Relaxed structures: Si4C3Ge

A uniaxial stress strained Si4C3Ge along [0001]. Positive strain is tensile. Indices refer to the conventional cell of the ordered crystal (P63mc). The atoms and the rest of the lattice relaxed, so that the only stress is the imposed one.

Si4C3Ge (P63mc), -1.5% uniaxial strain along [0001], relaxed in PBEsol (VASP):
{"group": "P6_3mc", "cell": {"a": 6.574, "c": 5.308}, "sites": [["C", "6c", 0.16, 0.3199, 0.8762], ["Ge", "2b", "1/3", "2/3", 0.3735], ["Si", "2b", "1/3", "2/3", 0.945], ["Si", "6c", 0.1483, 0.2966, 0.5176]]}

Si4C3Ge (P63mc), -3% uniaxial strain along [0001], relaxed in PBEsol (VASP):
{"group": "P6_3mc", "cell": {"a": 6.588, "c": 5.227}, "sites": [["C", "6c", 0.1599, 0.3199, 0.8774], ["Ge", "2b", "1/3", "2/3", 0.375], ["Si", "2b", "1/3", "2/3", 0.9428], ["Si", "6c", 0.1482, 0.2963, 0.5166]]}

Si4C3Ge (P63mc), -4.5% uniaxial strain along [0001], relaxed in PBEsol (VASP):
{"group": "P6_3mc", "cell": {"a": 6.605, "c": 5.147}, "sites": [["C", "6c", 0.1599, 0.3197, 0.8789], ["Ge", "2b", "1/3", "2/3", 0.3768], ["Si", "2b", "1/3", "2/3", 0.9401], ["Si", "6c", 0.1479, 0.2958, 0.5154]]}

Si4C3Ge (P63mc), -4.5% uniaxial strain along [0001], other dimensions held, relaxed in PBEsol (VASP):
{"group": "P6_3mc", "cell": {"a": 6.561, "c": 5.147}, "sites": [["C", "6c", 0.1602, 0.3203, 0.8788], ["Ge", "2b", "1/3", "2/3", 0.3754], ["Si", "2b", "1/3", "2/3", 0.9398], ["Si", "6c", 0.148, 0.2961, 0.5161]]}
